Relaxed structures: MgZnSe2

In MgZnSe2, every Zn atom was replaced by Cd or Hg. Each began in the structure of MgZnSe2, and the atoms and the lattice relaxed within its symmetry.

MgZnSe2 (R3m), relaxed in LDA (SIESTA):
{"group": "R3m", "cell": {"a": 4.072, "c": 20.035}, "sites": [["Mg", "3a", 0, 0, 0.4998], ["Se", "3a", 0, 0, 0.3719], ["Se", "3a", 0, 0, 0.8784], ["Zn", "3a", 0, 0, 0]]}

MgCdSe2 (R3m), relaxed in PBEsol (VASP):
{"group": "R3m", "cell": {"a": 4.259, "c": 20.758}, "sites": [["Cd", "3a", 0, 0, 0.9992], ["Mg", "3a", 0, 0, 0.5012], ["Se", "3a", 0, 0, 0.3773], ["Se", "3a", 0, 0, 0.8722]]}

MgCdSe2 (R3m), relaxed in LDA (SIESTA):
{"group": "R3m", "cell": {"a": 4.234, "c": 20.613}, "sites": [["Cd", "3a", 0, 0, 0.9993], ["Mg", "3a", 0, 0, 0.5012], ["Se", "3a", 0, 0, 0.377], ["Se", "3a", 0, 0, 0.8725]]}

MgCdSe2 (R3m), held on the lattice of MgZnSe2, relaxed in PBEsol (VASP):
{"group": "R3m", "cell": {"a": 4.084, "c": 20.134}, "sites": [["Cd", "3a", 0, 0, 0.9982], ["Mg", "3a", 0, 0, 0.5014], ["Se", "3a", 0, 0, 0.3787], ["Se", "3a", 0, 0, 0.8718]]}

MgCdSe2 (R3m), held on the lattice of MgZnSe2, relaxed in LDA (SIESTA):
{"group": "R3m", "cell": {"a": 4.072, "c": 20.035}, "sites": [["Cd", "3a", 0, 0, 0.0017], ["Mg", "3a", 0, 0, 0.4986], ["Se", "3a", 0, 0, 0.1281], ["Se", "3a", 0, 0, 0.6216]]}
